Relaxed structures: VFeF6

In VFeF6, one Fe atom in 4 was replaced by Mn or Ni. All runs used one cell of 32 atoms, in which the atoms and the lattice relaxed.

VFeF6 (R-3), spin-polarized, relaxed in r2SCAN:
{"group": "R-3", "cell": {"a": 5.09, "c": 13.432}, "sites": [["F", "18f", 0.0035, 0.3913, 0.2494], ["Fe", "3a", 0, 0, 0], ["V", "3b", 0, 0, 0.5]]}

VFeF6 (R-3), spin-polarized, relaxed in r2SCAN+rVV10:
{"group": "R-3", "cell": {"a": 4.955, "c": 13.479}, "sites": [["F", "18f", 0.0036, 0.3724, 0.2495], ["Fe", "3a", 0, 0, 0], ["V", "3b", 0, 0, 0.5]]}

Mn substituting for Fe in VFeF6 (R-3), 1 in 4, spin-polarized, relaxed in r2SCAN:
{"group": "R-3", "cell": {"a": 10.209, "c": 13.511}, "sites": [["F", "18f", 0.0012, 0.1965, 0.2488], ["F", "18f", 0.0066, 0.3082, 0.7488], ["F", "18f", 0.0285, 0.1763, 0.9106], ["F", "18f", 0.0308, 0.8652, 0.4178], ["Fe", "9e", 0, 0.5, 0], ["Mn", "3a", 0, 0, 0], ["V", "3b", 0, 0, 0.5], ["V", "9d", 0, 0.5, 0.5]]}

Mn substituting for Fe in VFeF6 (R-3), 1 in 4, spin-polarized, relaxed in PBEsol:
{"group": "R-3", "cell": {"a": 10.686, "c": 13.34}, "sites": [["F", "18f", 0.0003, 0.7781, 0.7568], ["F", "18f", 0.011, 0.2833, 0.7467], ["F", "18f", 0.0492, 0.1747, 0.9116], ["F", "18f", 0.0605, 0.8974, 0.4191], ["Fe", "9e", 0, 0.5, 0], ["Mn", "3a", 0, 0, 0], ["V", "3b", 0, 0, 0.5], ["V", "9d", 0, 0.5, 0.5]]}

Mn substituting for Fe in VFeF6 (R-3), 1 in 4, spin-polarized, relaxed in r2SCAN+rVV10:
{"group": "R-3", "cell": {"a": 9.914, "c": 13.574}, "sites": [["F", "18f", 0.0001, 0.1859, 0.2496], ["F", "18f", 0.0067, 0.3188, 0.7491], ["F", "18f", 0.0184, 0.1761, 0.91], ["F", "18f", 0.0206, 0.8548, 0.4179], ["Fe", "9e", 0, 0.5, 0], ["Mn", "3a", 0, 0, 0], ["V", "3b", 0, 0, 0.5], ["V", "9d", 0, 0.5, 0.5]]}

Ni substituting for Fe in VFeF6 (R-3), 1 in 4, spin-polarized, relaxed in r2SCAN:
{"group": "R-3", "cell": {"a": 10.121, "c": 13.382}, "sites": [["F", "18f", 0, 0.6924, 0.2485], ["F", "18f", 0.0024, 0.8087, 0.7505], ["F", "18f", 0.024, 0.8597, 0.4169], ["F", "18f", 0.0321, 0.1743, 0.9139], ["Fe", "9e", 0, 0.5, 0], ["Ni", "3a", 0, 0, 0], ["V", "3b", 0, 0, 0.5], ["V", "9d", 0, 0.5, 0.5]]}

Ni substituting for Fe in VFeF6 (R-3), 1 in 4, spin-polarized, relaxed in PBEsol:
{"group": "R-3", "cell": {"a": 10.359, "c": 13.302}, "sites": [["F", "18f", 0.0044, 0.2971, 0.7519], ["F", "18f", 0.005, 0.7979, 0.752], ["F", "18f", 0.0358, 0.874, 0.4188], ["F", "18f", 0.0403, 0.1739, 0.9133], ["Fe", "9e", 0, 0.5, 0], ["Ni", "3a", 0, 0, 0], ["V", "3b", 0, 0, 0.5], ["V", "9d", 0, 0.5, 0.5]]}

Ni substituting for Fe in VFeF6 (R-3), 1 in 4, spin-polarized, relaxed in r2SCAN+rVV10:
{"group": "R-3", "cell": {"a": 9.869, "c": 13.411}, "sites": [["F", "18f", 0.0009, 0.3172, 0.7517], ["F", "18f", 0.0018, 0.8174, 0.7502], ["F", "18f", 0.0151, 0.8507, 0.4169], ["F", "18f", 0.0238, 0.1748, 0.9144], ["Fe", "9e", 0, 0.5, 0], ["Ni", "3a", 0, 0, 0], ["V", "3b", 0, 0, 0.5], ["V", "9d", 0, 0.5, 0.5]]}
